Relaxed structures: WTiV2O8

A uniaxial stress strained WTiV2O8 along [100]. Positive strain is tensile. Indices refer to the conventional cell of the ordered crystal (C2/m). The atoms and the rest of the lattice relaxed, so that the only stress is the imposed one.

WTiV2O8 (C2/m), +1.5% uniaxial strain along [100], spin-polarized, relaxed in PBE (VASP):
{"group": "C2/m", "cell": {"a": 9.511, "b": 5.851, "c": 4.636, "beta": 90.91}, "sites": [["O", "4i", 0.151, 0.5, 0.2919], ["O", "4i", 0.1531, 0, 0.2995], ["O", "8j", 0.0968, 0.2555, 0.7964], ["Ti", "2a", 0, 0, 0], ["V", "4f", 0.25, 0.25, 0.5], ["W", "2b", 0, 0.5, 0]]}

WTiV2O8 (C2/m), +3% uniaxial strain along [100], spin-polarized, relaxed in PBE (VASP):
{"group": "C2/m", "cell": {"a": 9.651, "b": 5.839, "c": 4.594, "beta": 90.97}, "sites": [["O", "4i", 0.152, 0.5, 0.2887], ["O", "4i", 0.155, 0, 0.2962], ["O", "8j", 0.0949, 0.2553, 0.7926], ["Ti", "2a", 0, 0, 0], ["V", "4f", 0.25, 0.25, 0.5], ["W", "2b", 0, 0.5, 0]]}

WTiV2O8 (C2/m), +4.5% uniaxial strain along [100], spin-polarized, relaxed in PBE (VASP):
{"group": "C2/m", "cell": {"a": 9.792, "b": 5.826, "c": 4.554, "beta": 91.03}, "sites": [["O", "4i", 0.1527, 0.5, 0.286], ["O", "4i", 0.1565, 0, 0.2933], ["O", "8j", 0.0932, 0.2551, 0.7895], ["Ti", "2a", 0, 0, 0], ["V", "4f", 0.25, 0.25, 0.5], ["W", "2b", 0, 0.5, 0]]}

WTiV2O8 (C2/m), +4.5% uniaxial strain along [100], other dimensions held, spin-polarized, relaxed in PBE (VASP):
{"group": "C2/m", "cell": {"a": 9.792, "b": 5.864, "c": 4.679, "beta": 90.91}, "sites": [["O", "4i", 0.15, 0.5, 0.29], ["O", "4i", 0.1549, 0, 0.3006], ["O", "8j", 0.0946, 0.2554, 0.7979], ["Ti", "2a", 0, 0, 0], ["V", "4f", 0.25, 0.25, 0.5], ["W", "2b", 0, 0.5, 0]]}
